Relaxed structures: Ti4CuGaN2

Films of Ti4CuGaN2 with (11-20) faces were cut to different thicknesses. Each has the bulk's composition, and bare surfaces. The in-plane lattice was held at the bulk's, and all atoms relaxed.

The (11-20) surface of Ti4CuGaN2 (P-6m2), 4.4 Å film, relaxed in r2SCAN:
24
Lattice="13.1104 0 0 0 5.1691 0 0 0 15.963" pbc="T T F"
Ti 2.184 0.746 6.544
Ti 10.926 0.746 6.544
N 3.23 4.304 6.546
N 9.881 4.304 6.546
Ga 6.555 1.105 6.582
Ti 4.304 2.678 6.552
Ti 8.807 2.678 6.552
Cu 0 2.314 6.797
Ti 4.411 0.025 7.981
Ti 8.699 0.025 7.981
N 3.225 1.73 7.981
N 9.885 1.73 7.981
Ti 2.063 3.467 7.981
Ti 11.047 3.467 7.981
Ga 6.555 3.552 7.981
Cu 0 5.115 7.981
Cu 0 2.314 9.166
Ti 2.184 0.746 9.419
Ti 10.926 0.746 9.419
Ga 6.555 1.105 9.381
Ti 4.304 2.678 9.411
Ti 8.807 2.678 9.411
N 3.23 4.304 9.417
N 9.881 4.304 9.417

The (11-20) surface of Ti4CuGaN2 (P-6m2), 4.4 Å film, relaxed in PBEsol:
24
Lattice="13.0441 0 0 0 5.1342 0 0 0 15.963" pbc="T T F"
N 3.206 4.27 6.541
N 9.839 4.27 6.541
Ti 2.152 0.728 6.569
Ti 10.892 0.728 6.569
Ga 6.522 1.074 6.592
Ti 4.289 2.662 6.584
Ti 8.756 2.662 6.584
Cu 0 2.355 6.776
Ti 4.367 0.025 7.981
Ti 8.677 0.025 7.981
N 3.195 1.712 7.981
N 9.849 1.712 7.981
Ti 2.052 3.431 7.981
Ti 10.993 3.431 7.981
Ga 6.522 3.552 7.981
Cu 0 5.09 7.981
Cu 0 2.355 9.187
Ti 2.152 0.728 9.394
Ti 10.892 0.728 9.394
Ga 6.522 1.074 9.371
Ti 4.289 2.662 9.378
Ti 8.756 2.662 9.378
N 3.206 4.27 9.422
N 9.839 4.27 9.422

The (11-20) surface of Ti4CuGaN2 (P-6m2), 5.9 Å film, relaxed in r2SCAN:
32
Lattice="13.1104 0 0 0 5.1691 0 0 0 17.4444" pbc="T T F"
Ti 2.182 0.743 6.49
Ti 10.929 0.743 6.49
Ti 4.301 2.714 6.514
Ti 8.809 2.714 6.514
N 3.232 4.319 6.553
N 9.878 4.319 6.553
Ga 6.555 1.136 6.748
Cu 0 2.115 7.472
Cu 0 4.919 7.567
Ga 6.555 3.59 7.838
N 3.252 1.764 7.908
N 9.858 1.764 7.908
Ti 4.384 0.041 7.985
Ti 8.726 0.041 7.985
Ti 2.088 3.491 8.057
Ti 11.022 3.491 8.057
Ti 2.088 0.907 9.387
Ti 11.022 0.907 9.387
Ti 4.384 2.625 9.459
Ti 8.726 2.625 9.459
N 3.252 4.349 9.537
N 9.858 4.349 9.537
Ga 6.555 1.005 9.606
Cu 0 2.335 9.877
Cu 0 4.7 9.973
Ga 6.555 3.721 10.696
Ti 4.301 0.129 10.931
Ti 8.809 0.129 10.931
N 3.232 1.735 10.892
N 9.878 1.735 10.892
Ti 2.182 3.328 10.954
Ti 10.929 3.328 10.954

The (11-20) surface of Ti4CuGaN2 (P-6m2), 5.9 Å film, relaxed in PBEsol:
32
Lattice="13.0441 0 0 0 5.1342 0 0 0 17.4444" pbc="T T F"
Ti 2.171 0.749 6.507
Ti 10.873 0.749 6.507
Ti 4.286 2.697 6.537
Ti 8.758 2.697 6.537
N 3.213 4.293 6.557
N 9.831 4.293 6.557
Ga 6.522 1.107 6.755
Cu 0 2.107 7.469
Cu 0 4.878 7.573
Ga 6.522 3.566 7.843
N 3.23 1.75 7.917
N 9.814 1.75 7.917
Ti 4.353 0.043 7.994
Ti 8.691 0.043 7.994
Ti 2.085 3.465 8.054
Ti 10.959 3.465 8.054
Ti 2.085 0.898 9.39
Ti 10.959 0.898 9.39
Ti 4.353 2.61 9.45
Ti 8.691 2.61 9.45
N 3.23 4.317 9.527
N 9.814 4.317 9.527
Ga 6.522 0.998 9.601
Cu 0 2.31 9.871
Cu 0 4.674 9.976
Ga 6.522 3.674 10.689
Ti 4.286 0.13 10.908
Ti 8.758 0.13 10.908
N 3.213 1.726 10.888
N 9.831 1.726 10.888
Ti 2.171 3.316 10.937
Ti 10.873 3.316 10.937

The (11-20) surface of Ti4CuGaN2 (P-6m2), 7.4 Å film, relaxed in r2SCAN:
40
Lattice="13.1104 0 0 0 5.1691 0 0 0 18.9259" pbc="T T F"
Ti 2.186 0.764 6.485
Ti 10.925 0.764 6.485
Ti 4.325 2.695 6.504
Ti 8.785 2.695 6.504
N 3.229 4.313 6.503
N 9.882 4.313 6.503
Ga 6.555 1.07 6.669
Cu 0 2.013 7.452
Cu 0 4.888 7.74
Ga 6.555 3.577 7.816
Ti 4.372 0.038 7.935
Ti 8.738 0.038 7.935
N 3.251 1.741 7.939
N 9.859 1.741 7.939
Ti 2.123 3.449 7.949
Ti 10.988 3.449 7.949
Ga 6.555 0.784 9.463
Ti 2.038 0.915 9.463
Ti 11.072 0.915 9.463
Ti 4.39 2.598 9.463
Ti 8.72 2.598 9.463
Cu 0 3.192 9.463
N 3.239 4.336 9.463
N 9.871 4.336 9.463
Ti 4.372 0.038 10.991
Ti 8.738 0.038 10.991
N 3.251 1.741 10.987
N 9.859 1.741 10.987
Ti 2.123 3.449 10.977
Ti 10.988 3.449 10.977
Ga 6.555 3.577 11.11
Cu 0 4.888 11.186
Cu 0 2.013 11.473
Ga 6.555 1.07 12.257
Ti 2.186 0.764 12.441
Ti 10.925 0.764 12.441
Ti 4.325 2.695 12.422
Ti 8.785 2.695 12.422
N 3.229 4.313 12.423
N 9.882 4.313 12.423

The (11-20) surface of Ti4CuGaN2 (P-6m2), 7.4 Å film, relaxed in PBEsol:
40
Lattice="13.0441 0 0 0 5.1342 0 0 0 18.9259" pbc="T T F"
Ti 2.176 0.763 6.504
Ti 10.868 0.763 6.504
Ti 4.316 2.677 6.541
Ti 8.728 2.677 6.541
N 3.219 4.288 6.51
N 9.826 4.288 6.51
Ga 6.522 1.027 6.666
Cu 0 2.013 7.452
Cu 0 4.852 7.72
N 3.222 1.725 7.948
N 9.822 1.725 7.948
Ga 6.522 3.538 7.87
Ti 4.344 0.038 7.953
Ti 8.7 0.038 7.953
Ti 2.115 3.428 7.95
Ti 10.929 3.428 7.95
Ga 6.522 0.827 9.463
Ti 2.022 0.904 9.463
Ti 11.022 0.904 9.463
Ti 4.341 2.58 9.463
Ti 8.704 2.58 9.463
Cu 0 3.186 9.463
N 3.211 4.309 9.463
N 9.833 4.309 9.463
Ti 4.344 0.038 10.973
Ti 8.7 0.038 10.973
N 3.222 1.725 10.978
N 9.822 1.725 10.978
Ti 2.115 3.428 10.976
Ti 10.929 3.428 10.976
Ga 6.522 3.538 11.055
Cu 0 4.852 11.206
Cu 0 2.013 11.473
Ga 6.522 1.027 12.26
Ti 2.176 0.763 12.422
Ti 10.868 0.763 12.422
Ti 4.316 2.677 12.385
Ti 8.728 2.677 12.385
N 3.219 4.288 12.416
N 9.826 4.288 12.416
